Relaxed structures: YRhNiB2C

In YRhNiB2C, every Rh atom was replaced by Cu or Ag. Each began in the structure of YRhNiB2C, and the atoms and the lattice relaxed within its symmetry.

YRhNiB2C (I-4m2), relaxed in N12 (VASP):
{"group": "I-4m2", "cell": {"a": 3.612, "c": 10.337}, "sites": [["B", "4e", 0, 0, 0.3577], ["C", "2b", 0, 0, 0.5], ["Ni", "2c", 0, 0.5, 0.25], ["Rh", "2d", 0, 0.5, 0.75], ["Y", "2a", 0, 0, 0]]}

YRhNiB2C (I-4m2), relaxed in LDA (VASP):
{"group": "I-4m2", "cell": {"a": 3.568, "c": 10.414}, "sites": [["B", "4e", 0, 0, 0.3567], ["C", "2b", 0, 0, 0.5], ["Ni", "2c", 0, 0.5, 0.25], ["Rh", "2d", 0, 0.5, 0.75], ["Y", "2a", 0, 0, 0]]}

YRhNiB2C (I-4m2), relaxed in LAK (VASP):
{"group": "I-4m2", "cell": {"a": 3.649, "c": 10.614}, "sites": [["B", "4e", 0, 0, 0.3585], ["C", "2b", 0, 0, 0.5], ["Ni", "2c", 0, 0.5, 0.25], ["Rh", "2d", 0, 0.5, 0.75], ["Y", "2a", 0, 0, 0]]}

YCuNiB2C (I-4m2), relaxed in PBEsol (our DFT code):
{"group": "I-4m2", "cell": {"a": 3.497, "c": 10.676}, "sites": [["B", "4e", 0, 0, 0.3621], ["C", "2b", 0, 0, 0.5], ["Cu", "2d", 0, 0.5, 0.75], ["Ni", "2c", 0, 0.5, 0.25], ["Y", "2a", 0, 0, 0]]}

YCuNiB2C (I-4m2), relaxed in N12 (VASP):
{"group": "I-4m2", "cell": {"a": 3.498, "c": 10.64}, "sites": [["B", "4e", 0, 0, 0.3642], ["C", "2b", 0, 0, 0.5], ["Cu", "2d", 0, 0.5, 0.75], ["Ni", "2c", 0, 0.5, 0.25], ["Y", "2a", 0, 0, 0]]}

YCuNiB2C (I-4m2), relaxed in LDA (VASP):
{"group": "I-4m2", "cell": {"a": 3.473, "c": 10.572}, "sites": [["B", "4e", 0, 0, 0.3616], ["C", "2b", 0, 0, 0.5], ["Cu", "2d", 0, 0.5, 0.75], ["Ni", "2c", 0, 0.5, 0.25], ["Y", "2a", 0, 0, 0]]}

YCuNiB2C (I-4m2), relaxed in LAK (VASP):
{"group": "I-4m2", "cell": {"a": 3.554, "c": 10.896}, "sites": [["B", "4e", 0, 0, 0.3653], ["C", "2b", 0, 0, 0.5], ["Cu", "2d", 0, 0.5, 0.75], ["Ni", "2c", 0, 0.5, 0.25], ["Y", "2a", 0, 0, 0]]}

YAgNiB2C (I-4m2), relaxed in PBEsol (our DFT code):
{"group": "I-4m2", "cell": {"a": 3.605, "c": 11.032}, "sites": [["Ag", "2d", 0, 0.5, 0.75], ["B", "4e", 0, 0, 0.3676], ["C", "2b", 0, 0, 0.5], ["Ni", "2c", 0, 0.5, 0.25], ["Y", "2a", 0, 0, 0]]}

YAgNiB2C (I-4m2), relaxed in N12 (VASP):
{"group": "I-4m2", "cell": {"a": 3.608, "c": 10.975}, "sites": [["Ag", "2d", 0, 0.5, 0.75], ["B", "4e", 0, 0, 0.3691], ["C", "2b", 0, 0, 0.5], ["Ni", "2c", 0, 0.5, 0.25], ["Y", "2a", 0, 0, 0]]}

YAgNiB2C (I-4m2), relaxed in LDA (VASP):
{"group": "I-4m2", "cell": {"a": 3.576, "c": 10.942}, "sites": [["Ag", "2d", 0, 0.5, 0.75], ["B", "4e", 0, 0, 0.3673], ["C", "2b", 0, 0, 0.5], ["Ni", "2c", 0, 0.5, 0.25], ["Y", "2a", 0, 0, 0]]}

YAgNiB2C (I-4m2), relaxed in LAK (VASP):
{"group": "I-4m2", "cell": {"a": 3.675, "c": 11.278}, "sites": [["Ag", "2d", 0, 0.5, 0.75], ["B", "4e", 0, 0, 0.3708], ["C", "2b", 0, 0, 0.5], ["Ni", "2c", 0, 0.5, 0.25], ["Y", "2a", 0, 0, 0]]}
